Relaxed structures: Ga3AlP3As

In Ga3AlP3As, one Al atom in 4 was replaced by Ge, Sn or Hg. All runs used one cell of 32 atoms, in which the atoms and the lattice relaxed.

Ga3AlP3As (Pm), relaxed in HSE06:
{"group": "Pm", "cell": {"a": 6.409, "b": 3.893, "c": 6.745, "beta": 90.01}, "sites": [["Al", "1b", 0.5114, 0.5, 0.1668], ["As", "1b", 0.1284, 0.5, 0.1658], ["Ga", "1a", 0.4971, 0, 0.6668], ["Ga", "1a", 0.9962, 0, 0.3402], ["Ga", "1b", 0.996, 0.5, 0.8263], ["P", "1a", 0.1246, 0, 0.6672], ["P", "1a", 0.6261, 0, 0.3358], ["P", "1b", 0.6244, 0.5, 0.8311]]}

Ge substituting for Al in Ga3AlP3As (Pm), 1 in 4, relaxed in r2SCAN:
32
Lattice="6.3917 0 6.7537 -6.3898 0 6.7518 6.3908 -7.7956 0.0009" pbc="T T T"
P 2.401 -1.953 1.139
P -0.796 -0.004 2.248
Ga 3.216 -3.885 2.265
Ga 0.018 -3.882 4.448
P 2.382 -7.794 4.491
P 2.382 -3.9 4.491
Ga 6.412 -3.89 4.452
Ga 0.021 -0.008 4.451
P 2.384 -0.047 4.453
Al 3.123 -5.847 5.623
As 5.588 -5.847 5.631
Ge 9.503 -5.847 5.627
Al 3.125 -1.959 5.629
As 5.572 -1.951 5.637
Al -3.265 -1.939 5.628
As -0.818 -1.946 5.636
Ga 0.022 -5.847 7.944
P 2.399 -5.847 7.893
Ga 6.413 -5.847 7.933
Ga 0.03 -1.95 7.925
P 2.402 -1.945 7.892
Ga 6.42 -1.948 7.926
P 8.787 -5.847 7.955
P -0.795 -3.894 9.001
Ga 3.218 -3.896 8.988
P 5.596 -3.895 8.998
Ga -3.172 -0.002 8.987
P -0.795 -0.003 8.997
Ga 3.217 -0.012 9.018
P 2.385 -3.851 11.206
Ga 0.019 -0.016 11.2
As 5.614 -5.847 12.389

Ge substituting for Al in Ga3AlP3As (Pm), 1 in 4, relaxed in PBEsol:
32
Lattice="6.3691 0 6.7273 -6.3658 0 6.7241 6.3675 -7.7924 0.0016" pbc="T T T"
P 2.394 -1.947 1.147
Ga 3.208 -3.883 2.247
P -0.791 -0.004 2.236
Ga 0.015 -3.877 4.424
Ga 6.387 -3.892 4.437
Ga 0.02 -0.004 4.435
P 2.38 -0.036 4.448
P 2.371 -7.79 4.464
P 2.371 -3.899 4.464
Al 3.098 -5.844 5.599
As 5.56 -5.844 5.607
Ge 9.477 -5.844 5.605
Al 3.108 -1.962 5.611
As 5.555 -1.952 5.616
Al -3.259 -1.934 5.61
As -0.813 -1.944 5.614
Ga 0.023 -5.844 7.921
P 2.392 -5.844 7.868
Ga 6.389 -5.844 7.898
P 8.76 -5.844 7.91
Ga 0.031 -1.95 7.898
P 2.396 -1.949 7.872
Ga 6.398 -1.946 7.9
Ga 3.21 -7.79 8.953
P -0.789 -3.892 8.962
Ga 3.21 -3.899 8.953
P 5.578 -3.894 8.955
P -0.789 -0.002 8.953
Ga 3.21 -0.013 8.972
Ga 0.017 -0.019 11.15
P 2.381 -3.861 11.174
As 5.6 -5.844 12.339

Sn substituting for Al in Ga3AlP3As (Pm), 1 in 4, relaxed in r2SCAN:
32
Lattice="6.4136 0 6.7432 -6.4222 0 6.7514 6.4179 -7.869 -0.0041" pbc="T T T"
P 2.405 -1.984 1.133
P -0.805 -0.003 2.227
Ga 3.231 -3.91 2.271
Ga 0.046 -3.901 4.438
Ga 6.394 -3.908 4.44
P 2.34 -0.148 4.401
Ga -0.024 -0.026 4.444
P 2.41 -7.864 4.501
P 2.41 -3.94 4.501
Al 3.143 -5.902 5.622
As 5.617 -5.902 5.615
Sn 9.542 -5.902 5.603
As -0.833 -1.978 5.631
Al 3.137 -1.995 5.627
As 5.585 -1.956 5.627
Al -3.281 -1.939 5.631
P 2.428 -5.902 7.903
Ga 6.397 -5.902 7.943
Ga 0.021 -1.968 7.923
P 2.4 -1.95 7.88
Ga 6.439 -1.967 7.919
Ga 0.049 -5.902 7.963
P 8.772 -5.902 8.043
P -0.81 -3.932 8.974
Ga 3.226 -3.909 8.951
P 5.608 -3.921 8.985
Ga -3.192 -0.026 8.956
P -0.81 -0.013 8.989
Ga 3.227 -0.025 9.019
P 2.335 -3.787 11.148
Ga 0.042 -0.034 11.185
As 5.744 -5.902 12.365

Sn substituting for Al in Ga3AlP3As (Pm), 1 in 4, relaxed in PBEsol:
32
Lattice="6.3938 0 6.7251 -6.4074 0 6.738 6.4006 -7.8487 -0.0064" pbc="T T T"
P 2.397 -1.979 1.136
P -0.803 -0.004 2.219
Ga 3.225 -3.897 2.264
Ga 0.044 -3.887 4.421
Ga 6.372 -3.903 4.426
P 2.332 -0.134 4.388
Ga -0.029 -0.021 4.433
P 2.401 -7.846 4.484
P 2.401 -3.927 4.484
Al 3.122 -5.886 5.609
As 5.594 -5.886 5.602
Sn 9.521 -5.886 5.595
As -0.831 -1.973 5.62
Al 3.123 -1.985 5.617
As 5.57 -1.952 5.613
Al -3.278 -1.939 5.623
Ga 0.045 -5.886 7.95
P 2.416 -5.886 7.885
Ga 6.377 -5.886 7.921
Ga 0.02 -1.962 7.907
Ga 6.42 -1.962 7.901
P 2.39 -1.946 7.868
P 8.746 -5.886 8.023
Ga 3.216 -3.902 8.928
Ga -3.184 -0.022 8.934
P -0.81 -3.92 8.951
P 5.589 -3.912 8.958
P -0.812 -0.013 8.964
Ga 3.219 -0.027 8.995
P 2.325 -3.79 11.12
Ga 0.037 -0.037 11.153
As 5.733 -5.886 12.333

Sn substituting for Al in Ga3AlP3As (Pm), 1 in 4, relaxed in HSE06:
32
Lattice="6.4234 0 6.8014 -6.4158 0 6.7941 6.4196 -7.8519 0.0036" pbc="T T T"
P 2.41 -1.98 1.137
Ga 3.233 -3.898 2.3
P -0.801 -0.003 2.25
P 2.348 -0.14 4.428
P 2.419 -7.85 4.537
Ga 0.05 -3.891 4.468
P 2.419 -3.928 4.537
Ga 6.399 -3.901 4.475
Ga -0.02 -0.025 4.472
Al 3.147 -5.889 5.668
As 5.627 -5.889 5.673
Sn 9.546 -5.889 5.664
As -0.828 -1.973 5.68
Al 3.139 -1.986 5.671
As 5.592 -1.953 5.683
Al -3.281 -1.94 5.668
P 2.414 -1.946 7.935
Ga 0.055 -5.889 8.017
P 2.44 -5.889 7.953
Ga 6.412 -5.889 8.008
Ga 0.029 -1.963 7.98
Ga 6.449 -1.963 7.983
P 8.793 -5.889 8.11
P -0.797 -3.923 9.048
Ga 3.237 -3.902 9.021
Ga -3.182 -0.024 9.018
P 5.624 -3.914 9.067
P -0.796 -0.012 9.063
Ga 3.237 -0.028 9.097
P 2.352 -3.786 11.226
Ga 0.054 -0.035 11.266
As 5.757 -5.889 12.473

Hg substituting for Al in Ga3AlP3As (Pm), 1 in 4, relaxed in r2SCAN:
32
Lattice="6.4451 0 6.7753 -6.4446 0 6.7748 6.4448 -7.7534 0.0002" pbc="T T T"
P 2.407 -1.966 1.126
P 5.621 -7.747 2.236
Ga 3.232 -3.883 2.281
Ga 6.459 -3.853 4.434
P 2.346 -0.089 4.414
Ga 0.015 -0.024 4.434
Ga 0.078 -3.878 4.46
P 2.438 -3.866 4.515
P -4.007 -0.01 4.515
Al -3.297 -1.963 5.644
Al 3.147 -1.914 5.645
Al 3.171 -5.815 5.665
As 5.637 -5.815 5.66
Hg 9.588 -5.815 5.672
As -0.84 -1.957 5.658
As 5.605 -1.92 5.659
Ga 0.073 -5.815 7.945
P 2.45 -5.815 7.938
Ga 0.028 -1.936 7.948
P 2.408 -1.911 7.901
Ga 6.473 -1.941 7.948
Ga 6.461 -5.815 7.984
P 8.808 -5.815 8.049
P -0.824 -3.883 9.011
P 5.624 -3.864 9.048
Ga 3.234 -3.844 9.026
Ga -3.211 -0.033 9.026
P -0.821 -0.013 9.048
Ga 9.677 -7.748 9.056
Ga 6.523 -7.753 11.235
P 2.346 -3.788 11.189
As 5.727 -5.815 12.434

Hg substituting for Al in Ga3AlP3As (Pm), 1 in 4, relaxed in PBEsol:
32
Lattice="6.4276 0 6.7578 -6.4272 0 6.7575 6.4274 -7.7331 0.0002" pbc="T T T"
P 2.401 -1.96 1.128
P 5.606 -7.726 2.228
Ga 3.226 -3.873 2.272
Ga 0.08 -3.869 4.447
Ga 6.44 -3.843 4.421
P 2.342 -0.076 4.405
Ga 0.013 -0.023 4.421
P 2.432 -3.856 4.498
P -3.995 -0.011 4.498
As 5.621 -5.8 5.647
Al -3.293 -1.961 5.63
As -0.837 -1.952 5.645
Al 3.134 -1.906 5.631
As 5.591 -1.914 5.646
Al 3.156 -5.8 5.651
Hg 9.556 -5.8 5.657
Ga 0.076 -5.8 7.926
P 2.445 -5.8 7.922
Ga 0.03 -1.93 7.931
P 2.402 -1.906 7.886
Ga 6.457 -1.936 7.931
Ga 6.444 -5.8 7.964
P 8.788 -5.8 8.018
Ga 9.653 -7.726 9.03
P -0.821 -3.874 8.986
P 5.609 -3.854 9.025
Ga 3.228 -3.833 9.004
Ga -3.2 -0.033 9.003
P -0.818 -0.012 9.024
Ga 6.507 -7.731 11.205
P 2.342 -3.79 11.163
As 5.701 -5.8 12.404

Hg substituting for Al in Ga3AlP3As (Pm), 1 in 4, relaxed in HSE06:
32
Lattice="6.443 0 6.7869 -6.4412 0 6.7852 6.4421 -7.7903 0.0008" pbc="T T T"
P 2.411 -1.974 1.125
P 5.624 -7.784 2.243
Ga 3.229 -3.901 2.281
P 2.356 -0.093 4.427
Ga 0.072 -3.894 4.473
P 2.438 -3.889 4.526
Ga 6.458 -3.872 4.451
P -4.004 -0.006 4.525
Ga 0.016 -0.023 4.451
Al -3.302 -1.965 5.647
Al 3.141 -1.93 5.647
Al 3.163 -5.843 5.671
As 5.632 -5.843 5.668
Hg 9.576 -5.843 5.671
As -0.84 -1.964 5.666
As 5.602 -1.931 5.667
P 2.452 -5.843 7.949
P 2.412 -1.921 7.911
Ga 0.069 -5.843 7.964
Ga 6.458 -5.843 7.998
Ga 0.027 -1.946 7.964
Ga 6.469 -1.949 7.965
P 8.814 -5.843 8.058
P -0.817 -3.901 9.029
Ga 3.232 -3.862 9.037
Ga -3.211 -0.034 9.036
Ga 9.671 -7.784 9.068
P 5.627 -3.883 9.061
P -0.815 -0.012 9.06
P 2.356 -3.802 11.213
Ga 0.073 -0.001 11.259
As 5.725 -5.843 12.454
